Computed properties of Ba2Ta2O7 (C2/m)

Ba2Ta2O7 was built from Ca2Ta2O7 (C2/m) by replacing Ca by Ba.

Method
Structure relaxed by r2SCAN in our DFT code. Also run on that structure: the hybrid HSE06 (VASP). Relaxed separately: PBEsol (our DFT code).

Computing times, on virtual CPUs of a shared AMD EPYC server
Method | k-points | One run
r2SCAN (our DFT code) | 5×5×5 | 80 s on 1 CPU
r2SCAN (VASP) | 5×5×5 | not given
PBEsol (our DFT code) | 5×5×5 | 37 s on 1 CPU
mBJ (VASP) | 5×5×5 | not given
mTASK (VASP) | 5×5×5 | not given
HSE06 (VASP) | 3×3×3 | not given
HSE03+SOC (our DFT code) | 3×3×3 | 2.1 min on 4 CPUs
HSE06+BSE (VASP) | 4×4×4 | not given
One run is the wall time to compute the 11-atom cell from scratch, at fixed geometry with those k-points, plus any analysis of its bands, orbitals and charges, which differs between methods. Semilocal runs correct the energies, forces and stresses of HSE03+SOC (our DFT code) for a coarse k-mesh, and a single run's time leaves them out. The time of a method with +BSE in its name includes its semilocal bands and screening, but not the run whose gap it borrows.

A machine-learned potential finds that this structure, once disturbed, distorts and gains at least 22 meV per atom.

Structure
The crystal is monoclinic (C2/m). Its primitive cell in JSON:
{"lattice_angstrom": [[3.4206, -5.5746, -0.1074], [3.4206, 5.5746, -0.1074], [-1.221, 0.0, 5.7642]], "species": ["O", "O", "O", "O", "O", "O", "O", "Ba", "Ba", "Ta", "Ta"], "fractional": [[0.0, 0.0, 0.5], [0.438, 0.438, 0.6892], [0.562, 0.562, 0.3108], [0.0764, 0.3548, 0.2205], [0.9236, 0.6452, 0.7795], [0.6452, 0.9236, 0.7795], [0.3548, 0.0764, 0.2205], [0.6835, 0.3165, 0.0], [0.3165, 0.6835, 0.0], [0.2476, 0.2476, 0.393], [0.7524, 0.7524, 0.607]]}

Stability
At 0 K, PBEsol finds no imaginary vibration at the zone centre.

Properties
Method | Band gap (eV) | Formation energy (eV/atom) | Volume per atom (Å³) | Mean static permittivity
r2SCAN | 4.80 | −3.156 | 19.85 | n/a
HSE06 | 5.82 | n/a | n/a | n/a
PBEsol | 4.34 | −2.967 | 19.50 | 10.6

In r2SCAN the gap is indirect; the valence edge is mainly O p. Excitons were added by the Bethe-Salpeter equation (HSE06+BSE, in VASP), on PBEsol bands moved rigidly to the gap of HSE06. In tests, such excitons' binding energies lay up to 35% above those of published calculations. The ions are held still. In a polar crystal their screening weakens the real binding, at times severalfold if it is well under 1 eV. The equation's k-mesh and limited bands can put its refractive index 5% off, or 10% near the absorption edge. HSE06's gap is often 1 to 3 eV too narrow in a wide-gap crystal, and about 1 eV in a thin film, which puts the excitons too low by as much, and an index up to 15% too high. In HSE06+BSE, the lowest direct exciton's binding energy is 1.45 eV, the lowest bright exciton's energy is 4.54 eV and the mean refractive index at 589 nm is 1.91. The binding energy counts from the smallest direct gap, and that exciton is dark or weak.